Relaxed structures: Ce2Ru2Al2C

A uniaxial stress strained Ce2Ru2Al2C along [100]. Positive strain is tensile. Indices refer to the conventional cell of the ordered crystal (C2/m). The atoms and the rest of the lattice relaxed, so that the only stress is the imposed one.

Ce2Ru2Al2C (C2/m), -0.5% uniaxial strain along [100], spin-polarized, relaxed in PBEsol:
{"group": "C2/m", "cell": {"a": 10.715, "b": 4.251, "c": 7.076, "beta": 127.8}, "sites": [["Al", "4i", 0.1588, 0, 0.61], ["C", "2a", 0, 0, 0], ["Ce", "4i", 0.0515, 0.5, 0.8239], ["Ru", "4i", 0.1995, 0, 0.3008]]}

Ce2Ru2Al2C (C2/m), -1% uniaxial strain along [100], spin-polarized, relaxed in PBEsol:
{"group": "C2/m", "cell": {"a": 10.661, "b": 4.261, "c": 7.064, "beta": 127.63}, "sites": [["Al", "4i", 0.1589, 0, 0.6101], ["C", "2a", 0, 0, 0], ["Ce", "4i", 0.0517, 0.5, 0.824], ["Ru", "4i", 0.1999, 0, 0.3006]]}

Ce2Ru2Al2C (C2/m), -1.5% uniaxial strain along [100], spin-polarized, relaxed in PBEsol:
{"group": "C2/m", "cell": {"a": 10.607, "b": 4.272, "c": 7.053, "beta": 127.47}, "sites": [["Al", "4i", 0.159, 0, 0.6101], ["C", "2a", 0, 0, 0], ["Ce", "4i", 0.052, 0.5, 0.8243], ["Ru", "4i", 0.2002, 0, 0.3005]]}

Ce2Ru2Al2C (C2/m), -1.5% uniaxial strain along [100], other dimensions held, spin-polarized, relaxed in PBEsol:
{"group": "C2/m", "cell": {"a": 10.607, "b": 4.24, "c": 7.049, "beta": 127.56}, "sites": [["Al", "4i", 0.1583, 0, 0.61], ["C", "2a", 0, 0, 0], ["Ce", "4i", 0.0525, 0.5, 0.825], ["Ru", "4i", 0.2001, 0, 0.3013]]}
